Relaxed structures: TiPd3

In TiPd3, one Pd atom in 36 (site 1 of 2) was replaced by Co or Au. All runs used one cell of 48 atoms, in which the atoms and the lattice relaxed.

Co substituting for Pd (site 1 of 2) in TiPd3 (P63/mmc), 1 in 36, relaxed in r2SCAN:
{"group": "C2/m", "cell": {"a": 9.535, "b": 16.48, "c": 8.958, "beta": 90.12}, "sites": [["Co", "2b", 0, 0.5, 0], ["Pd", "2d", 0, 0.5, 0.5], ["Pd", "4e", 0.25, 0.25, 0], ["Pd", "4f", 0.25, 0.25, 0.5], ["Pd", "4g", 0, 0.1662, 0], ["Pd", "4h", 0, 0.1667, 0.5], ["Pd", "4i", 0.1652, 0, 0.2497], ["Pd", "8j", 0.0828, 0.418, 0.7537], ["Pd", "8j", 0.0835, 0.2506, 0.7497], ["Pd", "8j", 0.0841, 0.0834, 0.7496], ["Pd", "8j", 0.1663, 0.3331, 0.2506], ["Pd", "8j", 0.2471, 0.4175, 0.0007], ["Pd", "8j", 0.2495, 0.4166, 0.5013], ["Ti", "2a", 0, 0, 0], ["Ti", "2c", 0, 0, 0.5], ["Ti", "4g", 0, 0.3389, 0], ["Ti", "4h", 0, 0.3336, 0.5], ["Ti", "4i", 0.159, 0.5, 0.24], ["Ti", "8j", 0.1655, 0.1666, 0.2501]]}

Co substituting for Pd (site 1 of 2) in TiPd3 (P63/mmc), 1 in 36, relaxed in PBEsol:
{"group": "C2/m", "cell": {"a": 9.472, "b": 16.373, "c": 8.897, "beta": 90.12}, "sites": [["Co", "2b", 0, 0.5, 0], ["Pd", "2d", 0, 0.5, 0.5], ["Pd", "4e", 0.25, 0.25, 0], ["Pd", "4f", 0.25, 0.25, 0.5], ["Pd", "4g", 0, 0.1663, 0], ["Pd", "4h", 0, 0.1667, 0.5], ["Pd", "4i", 0.1657, 0, 0.2498], ["Pd", "8j", 0.083, 0.418, 0.7534], ["Pd", "8j", 0.0836, 0.2504, 0.7497], ["Pd", "8j", 0.0841, 0.0835, 0.7497], ["Pd", "8j", 0.1666, 0.3331, 0.2504], ["Pd", "8j", 0.2473, 0.4175, 0.0005], ["Pd", "8j", 0.2495, 0.4166, 0.501], ["Ti", "2a", 0, 0, 0], ["Ti", "2c", 0, 0, 0.5], ["Ti", "4g", 0, 0.3385, 0], ["Ti", "4h", 0, 0.3336, 0.5], ["Ti", "4i", 0.1598, 0.5, 0.2411], ["Ti", "8j", 0.1658, 0.1666, 0.25]]}

Au substituting for Pd (site 1 of 2) in TiPd3 (P63/mmc), 1 in 36, relaxed in r2SCAN:
{"group": "C2/m", "cell": {"a": 9.534, "b": 16.542, "c": 9.017, "beta": 90.15}, "sites": [["Au", "2a", 0, 0, 0], ["Pd", "2c", 0, 0, 0.5], ["Pd", "4e", 0.25, 0.25, 0], ["Pd", "4f", 0.25, 0.25, 0.5], ["Pd", "4g", 0, 0.3338, 0], ["Pd", "4h", 0, 0.3333, 0.5], ["Pd", "4i", 0.1668, 0.5, 0.75], ["Pd", "8j", 0.0828, 0.084, 0.251], ["Pd", "8j", 0.0829, 0.4168, 0.2502], ["Pd", "8j", 0.083, 0.2501, 0.2497], ["Pd", "8j", 0.1666, 0.1668, 0.7497], ["Pd", "8j", 0.2494, 0.4163, 0.0003], ["Pd", "8j", 0.2499, 0.4166, 0.5005], ["Ti", "2b", 0, 0.5, 0], ["Ti", "2d", 0, 0.5, 0.5], ["Ti", "4g", 0, 0.1703, 0], ["Ti", "4h", 0, 0.1669, 0.5], ["Ti", "4i", 0.171, 0, 0.7443], ["Ti", "8j", 0.1669, 0.333, 0.7497]]}

Au substituting for Pd (site 1 of 2) in TiPd3 (P63/mmc), 1 in 36, relaxed in PBEsol:
{"group": "C2/m", "cell": {"a": 9.472, "b": 16.433, "c": 8.954, "beta": 90.14}, "sites": [["Au", "2a", 0, 0, 0], ["Pd", "2c", 0, 0, 0.5], ["Pd", "4e", 0.25, 0.25, 0], ["Pd", "4f", 0.25, 0.25, 0.5], ["Pd", "4g", 0, 0.3337, 0], ["Pd", "4h", 0, 0.3333, 0.5], ["Pd", "4i", 0.1671, 0.5, 0.7501], ["Pd", "8j", 0.0829, 0.0838, 0.251], ["Pd", "8j", 0.083, 0.4167, 0.2502], ["Pd", "8j", 0.0831, 0.2502, 0.2498], ["Pd", "8j", 0.1669, 0.1667, 0.7496], ["Pd", "8j", 0.2494, 0.4163, 0.0004], ["Pd", "8j", 0.2498, 0.4166, 0.5006], ["Ti", "2b", 0, 0.5, 0], ["Ti", "2d", 0, 0.5, 0.5], ["Ti", "4g", 0, 0.1701, 0], ["Ti", "4h", 0, 0.1669, 0.5], ["Ti", "4i", 0.1706, 0, 0.7446], ["Ti", "8j", 0.1668, 0.333, 0.7497]]}
